Computed properties of Sn3Si5GeC9 (P31m)

Sn3Si5GeC9 was built from SnSi2C3 (P3m1; itself made from SiC by substitution) by replacing 16.7% of the Si by Ge in an ordered pattern.

How was it computed?
GPAW relaxed the cell in PBEsol, with GPAW's PBE PAW data sets, plane waves to 550 eV, Gaussian smearing of 0.02 eV. A copy was also relaxed with the machine-learned potential SevenNet-0.

Computing times, on virtual CPUs of a shared server
Method | k-points | One run
PBEsol (GPAW) | 5×5×3 | 2.4 min on 2 CPUs
TPSS (VASP) | 5×5×3 | not given
SevenNet-0 | n/a | under 1 s on 1 CPU
One run is the wall time to compute the 18-atom cell from scratch, at fixed geometry with those k-points, plus any analysis of its bands, orbitals and charges, which differs between methods.

The formation energy's elemental references include diamond-cubic C.

Where are the atoms?
{"space_group": "P31m (No. 157)", "abc_angstrom": [5.649, 5.649, 8.032], "angles": [90, 90, 120], "sites": [["C", "3c", 0, 0.333, 0.0236], ["C", "1a", 0, 0, 0.6489], ["C", "2b", 0.3333, 0.6667, 0.6389], ["C", "3c", 0, 0.6546, 0.3303], ["Ge", "1a", 0, 0, 0.4078], ["Si", "2b", 0.3333, 0.6667, 0.4077], ["Si", "3c", 0, 0.6648, 0.0954], ["Sn", "3c", 0, 0.3355, 0.7507]]}

What is known of its stability?
At 0 K, SevenNet-0 finds no imaginary vibration in a supercell of 72 atoms. In PBEsol it is unstable against its elements.

What does the calculation predict?
Property | Method and value
Band gap (eV) | PBEsol gives 0.73
Formation energy (eV/atom) | PBEsol gives 0.281, SevenNet-0 gives 0.275
Volume per atom (Å³) | PBEsol gives 12.33, SevenNet-0 gives 12.68
Bulk modulus (GPa) | PBEsol gives 181, SevenNet-0 gives 184
Harmonic-mean electron mass (m_e) | PBEsol gives 0.309
Harmonic-mean hole mass (m_e) | PBEsol gives 0.47

In PBEsol the gap is indirect; the valence edge is mainly C p.